Relaxed structures: Sr2Ag3Zn4Sn

One point defect at a time was put into Sr2Ag3Zn4Sn: Sr vacancy; Ag vacancy (4-fold site). The perfect cell has 30 atoms. Its lattice was held, and the atoms relaxed.

Sr2Ag3Zn4Sn (P-4m2), relaxed in r2SCAN:
{"group": "P-4m2", "cell": {"a": 4.473, "c": 11.061}, "sites": [["Ag", "1a", 0, 0, 0], ["Ag", "2g", 0, 0.5, 0.6242], ["Sn", "1b", 0.5, 0.5, 0], ["Sr", "2g", 0, 0.5, 0.2548], ["Zn", "1c", 0.5, 0.5, 0.5], ["Zn", "1d", 0, 0, 0.5], ["Zn", "2g", 0, 0.5, 0.8575]]}

Sr2Ag3Zn4Sn (started in P-4m2), relaxed in PBEsol (doubtful: it relaxed to a cell whose proportions differ from the given one's by over 8%):
{"group": "C222", "cell": {"a": 6.249, "b": 6.252, "c": 11.005}, "sites": [["Ag", "2a", 0, 0, 0], ["Ag", "4k", 0.25, 0.25, 0.6252], ["Sn", "2b", 0, 0.5, 0], ["Sr", "4k", 0.25, 0.25, 0.2557], ["Zn", "2c", 0, 0.5, 0.5], ["Zn", "2d", 0, 0, 0.5], ["Zn", "4k", 0.25, 0.25, 0.8566]]}

A neutral Sr vacancy in Sr2Ag3Zn4Sn (P-4m2), 30-atom cell, relaxed in r2SCAN:
29
Lattice="4.4731 -4.4731 0 -4.4727 -8.9458 0 0 0 -11.0607" pbc="T T T"
Ag 0.018 -8.894 -11.058
Ag -0.018 -0.052 -11.058
Sn -2.189 -6.711 -11
Sn 2.189 -2.235 -11
Zn -2.202 -4.476 -9.477
Zn 2.202 -4.47 -9.477
Zn -2.236 -8.946 -9.436
Sr -0.018 -6.734 -8.194
Sr 0.018 -2.212 -8.194
Ag -2.236 -8.946 -6.88
Ag -2.227 -4.461 -6.913
Ag 2.228 -4.485 -6.913
Zn -0.009 -13.216 -5.569
Zn 0.01 -9.149 -5.569
Zn -2.04 -11.19 -5.547
Zn -2.432 -6.702 -5.547
Zn 2.237 -6.709 -5.53
Zn 0 -4.473 -5.531
Ag -0.076 -6.79 -4.297
Ag 0.076 -2.155 -4.297
Ag 0 -11.182 -3.926
Sr -2.229 -4.465 -2.859
Sr 2.229 -4.481 -2.859
Sr -2.236 -8.946 -2.778
Zn -0.014 -6.692 -1.664
Zn 0.014 -2.254 -1.664
Zn 0 -11.182 -1.39
Ag 0 -4.473 -0.071
Sn 2.237 -6.709 -0.04

A neutral Sr vacancy in Sr2Ag3Zn4Sn (P-4m2), 30-atom cell, relaxed in PBEsol (doubtful: it relaxed to a cell whose proportions differ from the given one's by over 8%):
29
Lattice="4.4205 -4.4205 0 -4.4178 -8.8383 0 0 0 -11.0054" pbc="T T T"
Ag 0.02 -8.78 -11.003
Ag -0.018 -0.06 -11.003
Sn -2.156 -6.624 -10.949
Sn 2.157 -2.215 -10.949
Zn -2.208 -8.839 -9.397
Zn -2.18 -4.417 -9.42
Zn 2.182 -4.422 -9.42
Sr -0.015 -6.651 -8.146
Sr 0.017 -2.188 -8.146
Ag -2.208 -8.839 -6.867
Ag -2.203 -4.41 -6.885
Ag 2.205 -4.429 -6.885
Zn -0.002 -13.063 -5.538
Zn -2.018 -11.052 -5.521
Zn 0.006 -9.035 -5.538
Zn -2.398 -6.625 -5.521
Zn 2.211 -6.63 -5.498
Zn 0.001 -4.42 -5.498
Ag -0.077 -6.713 -4.265
Ag 0.079 -2.126 -4.265
Ag 0.002 -11.049 -3.895
Sr -2.203 -4.412 -2.852
Sr 2.204 -4.428 -2.852
Sr -2.208 -8.839 -2.76
Zn -0.01 -6.606 -1.668
Zn 0.012 -2.233 -1.668
Zn 0.002 -11.049 -1.384
Ag 0.001 -4.42 -0.061
Sn 2.211 -6.63 -0.042

A neutral Ag vacancy (4-fold site) in Sr2Ag3Zn4Sn (P-4m2), 30-atom cell, relaxed in r2SCAN:
{"group": "C222", "cell": {"a": 6.326, "b": 18.977, "c": 11.061}, "sites": [["Ag", "4g", 0, 0.3253, 0], ["Ag", "4k", 0.25, 0.25, 0.6069], ["Ag", "8l", 0.2486, 0.0788, 0.3638], ["Sn", "2b", 0, 0.5, 0], ["Sn", "4g", 0, 0.1708, 0], ["Sr", "4k", 0.25, 0.25, 0.2653], ["Sr", "8l", 0.2487, 0.0828, 0.7547], ["Zn", "2c", 0, 0.5, 0.5], ["Zn", "2d", 0, 0, 0.5], ["Zn", "4h", 0, 0.1562, 0.5], ["Zn", "4h", 0, 0.3445, 0.5], ["Zn", "4k", 0.25, 0.25, 0.8451], ["Zn", "8l", 0.2451, 0.4137, 0.1304]]}

A neutral Ag vacancy (4-fold site) in Sr2Ag3Zn4Sn (P-4m2), 30-atom cell, relaxed in PBEsol (doubtful: it relaxed to a cell whose proportions differ from the given one's by over 8%):
{"group": "C222", "cell": {"a": 6.252, "b": 18.747, "c": 11.005}, "sites": [["Ag", "4g", 0, 0.3261, 0], ["Ag", "4k", 0.25, 0.25, 0.6068], ["Ag", "8l", 0.2483, 0.0785, 0.3625], ["Sn", "2b", 0, 0.5, 0], ["Sn", "4g", 0, 0.1719, 0], ["Sr", "4k", 0.25, 0.25, 0.267], ["Sr", "8l", 0.2498, 0.417, 0.7534], ["Zn", "2c", 0, 0.5, 0.5], ["Zn", "2d", 0, 0, 0.5], ["Zn", "4h", 0, 0.1558, 0.5], ["Zn", "4h", 0, 0.3449, 0.5], ["Zn", "4k", 0.25, 0.25, 0.8431], ["Zn", "8l", 0.2481, 0.4142, 0.1308]]}
